Relaxed structures: Mn3Fe4

The amount of Co in Mn3Fe4 was varied, by putting it in place of one Fe atom (next to 1 Fe and 7 Mn) in cells of 28 and 7 atoms. In each cell the atoms and the lattice relaxed.

Co substituting for Fe (next to 1 Fe and 7 Mn) in Mn3Fe4 (R-3m), 6.25% Co, spin-polarized, relaxed in PBEsol (VASP):
{"group": "R3m", "cell": {"a": 7.859, "c": 16.786}, "sites": [["Co", "3a", 0, 0, 0.7141], ["Fe", "3a", 0, 0, 0.1426], ["Fe", "3a", 0, 0, 0.2859], ["Fe", "3a", 0, 0, 0.8573], ["Fe", "9b", 0, 0.5, 0.1427], ["Fe", "9b", 0, 0.5, 0.7141], ["Fe", "9b", 0.0001, 0.5001, 0.2859], ["Fe", "9b", 0.0003, 0.5001, 0.8572], ["Mn", "3a", 0, 0, 0.4295], ["Mn", "3a", 0, 0, 0.5699], ["Mn", "3a", 0, 0, 0], ["Mn", "9b", 0.0008, 0.5004, 0.9999], ["Mn", "9b", 0.1668, 0.3335, 0.9039], ["Mn", "9b", 0.1671, 0.3341, 0.7632]]}

Co substituting for Fe (next to 1 Fe and 7 Mn) in Mn3Fe4 (R-3m), 25% Co, spin-polarized, relaxed in PBEsol (VASP):
7
Lattice="3.9334 0 0 -1.9667 -3.4065 0 0 2.271 -5.6068" pbc="T T T"
Mn 1.967 -1.135 -5.605
Fe 0 0 -4.803
Mn 1.967 1.135 -3.988
Fe 1.967 -1.135 -3.205
Fe 0 0 -2.398
Mn 0 -2.271 -1.626
Co 1.967 -1.135 -0.801
